Relaxed structures: BaSrSe2O8

In BaSrSe2O8, one O atom in 32 (3-fold site) was replaced by N or F. All runs used one cell of 48 atoms, in which the atoms and the lattice relaxed.

BaSrSe2O8 (R-3), relaxed in HSE06:
{"group": "R-3", "cell": {"a": 5.359, "c": 23.346}, "sites": [["Ba", "3a", 0, 0, 0], ["O", "6c", 0, 0, 0.3244], ["O", "18f", 0.0276, 0.3953, 0.4345], ["Se", "6c", 0, 0, 0.2543], ["Sr", "3b", 0, 0, 0.5]]}

N substituting for O (3-fold site) in BaSrSe2O8 (R-3), 1 in 32, spin-polarized, relaxed in HSE06:
48
Lattice="0.0306 -6.2139 -7.5866 -5.4915 3.2931 -7.7169 5.1903 3.0866 -7.5927" pbc="T T T"
O 1.312 0.194 -17.658
N -1.042 -1.279 -17.647
O -0.976 1.612 -17.629
Se -0.26 0.202 -17.183
O -0.263 0.191 -15.53
Ba -0.068 -2.814 -15.3
Ba -0.32 6.163 -15.286
O -2.864 -1.434 -15.198
Ba 2.41 1.415 -15.203
O 2.551 -1.495 -14.962
O -0.185 3.308 -14.963
Se -2.93 -1.318 -13.575
Se 2.604 -1.577 -13.317
Se -0.176 3.194 -13.32
O -4.444 -1.655 -13.056
O -2.546 0.2 -13.061
O 3.355 -2.967 -12.893
O -1.828 -2.343 -12.92
O 0.577 1.799 -12.914
O -1.752 3.149 -12.876
O 1.038 -1.609 -12.833
O 3.368 -0.237 -12.787
O 0.566 4.523 -12.734
Sr -2.438 -4.408 -11.453
Sr -5.208 0.345 -11.537
Sr -0.376 -0.088 -11.438
O 1.733 0.29 -10.078
O -3.757 2.613 -10.061
O -1.011 -2.141 -9.967
O 4.061 1.661 -10.004
O 1.74 3.017 -9.978
O 1.614 -2.82 -9.856
O -1.149 1.851 -9.921
O -0.276 -4.678 -9.835
O -3.108 0.062 -9.849
Se 2.489 1.63 -9.541
Se -2.67 1.582 -9.388
Se 0.106 -3.158 -9.319
O 2.513 1.556 -7.895
O -2.723 1.757 -7.769
O 0.05 -3.044 -7.698
Ba 2.677 -1.342 -7.621
O -0.191 -0.018 -7.559
Se -0.238 0.129 -5.94
O 0.145 1.656 -5.452
O -1.743 -0.201 -5.392
O 0.885 -0.871 -5.276
Sr 2.253 1.378 -3.833

N substituting for O (3-fold site) in BaSrSe2O8 (R-3), 1 in 32, spin-polarized, relaxed in PBEsol:
48
Lattice="0.0331 -6.1955 -7.313 -5.4931 3.3414 -7.4844 5.0913 3.0731 -7.3173" pbc="T T T"
N -1.108 -1.238 -17.121
O 1.256 0.276 -17.052
O -1.051 1.715 -17.071
Se -0.36 0.26 -16.647
O -0.412 0.214 -14.967
Ba -0.097 -2.689 -14.79
O -2.956 -1.437 -14.807
Ba -0.429 6.121 -14.752
Ba 2.3 1.376 -14.654
O 2.527 -1.479 -14.496
O -0.207 3.304 -14.511
Se -3.005 -1.247 -13.172
Se 2.56 -1.562 -12.826
Se -0.234 3.192 -12.845
O -2.705 0.321 -12.67
O -4.5 -1.662 -12.597
O -1.808 -2.175 -12.477
O 3.297 -2.978 -12.389
O 0.962 -1.58 -12.38
O 0.514 1.778 -12.425
O -1.843 3.15 -12.447
O 3.319 -0.199 -12.293
O 0.482 4.557 -12.246
Sr -5.124 0.463 -11.181
Sr -2.374 -4.309 -11.06
Sr -0.512 -0.118 -11.023
O 1.63 0.285 -9.751
O -3.819 2.533 -9.746
O 1.658 3.062 -9.665
O -1.074 -2.248 -9.625
O 3.992 1.659 -9.645
O -1.126 1.959 -9.602
O -0.185 -4.741 -9.451
O 1.62 -2.77 -9.543
O -2.966 0.029 -9.525
Se 2.389 1.647 -9.216
Se -2.636 1.596 -9.038
Se 0.132 -3.177 -8.945
O 2.398 1.576 -7.545
Ba 2.639 -1.282 -7.382
O -0.292 -0.034 -7.409
O -2.706 1.804 -7.407
O 0.101 -2.995 -7.313
Se -0.319 0.18 -5.781
O -0.011 1.75 -5.296
O -1.805 -0.222 -5.175
O 0.894 -0.735 -5.096
Sr 2.146 1.325 -3.697

N substituting for O (3-fold site) in BaSrSe2O8 (R-3), 1 in 32, spin-polarized, relaxed in r2SCAN:
48
Lattice="0.0289 -6.2214 -7.3573 -5.5215 3.3445 -7.5239 5.1285 3.0866 -7.3592" pbc="T T T"
N -1.12 -1.232 -17.212
O 1.243 0.254 -17.152
O -1.041 1.697 -17.159
Se -0.355 0.254 -16.731
O -0.397 0.208 -15.063
Ba -0.09 -2.725 -14.874
O -2.961 -1.428 -14.863
Ba -0.422 6.147 -14.826
Ba 2.315 1.384 -14.731
O 2.562 -1.502 -14.554
O -0.201 3.297 -14.581
Se -3.012 -1.256 -13.237
Se 2.583 -1.574 -12.894
Se -0.227 3.201 -12.924
O -4.496 -1.677 -12.667
O -2.72 0.3 -12.734
O -1.823 -2.183 -12.553
O 0.993 -1.581 -12.455
O 0.509 1.796 -12.491
O -1.824 3.176 -12.521
O 3.307 -2.982 -12.448
O 3.344 -0.224 -12.363
O 0.502 4.553 -12.342
Sr -5.156 0.45 -11.242
Sr -2.401 -4.332 -11.133
Sr -0.503 -0.122 -11.085
O 1.646 0.304 -9.805
O -3.827 2.529 -9.797
O -1.077 -2.264 -9.677
O 4 1.657 -9.703
O -1.154 1.955 -9.659
O 1.685 3.059 -9.729
O 1.597 -2.783 -9.599
O -2.985 0.035 -9.574
O -0.191 -4.747 -9.507
Se 2.407 1.655 -9.275
Se -2.654 1.592 -9.097
Se 0.12 -3.192 -9.006
O 2.409 1.592 -7.614
O -2.719 1.794 -7.474
O 0.089 -3.018 -7.381
Ba 2.649 -1.293 -7.429
O -0.279 -0.015 -7.428
Se -0.312 0.176 -5.806
O -0.007 1.735 -5.318
O -1.79 -0.227 -5.21
O 0.888 -0.741 -5.128
Sr 2.158 1.329 -3.717
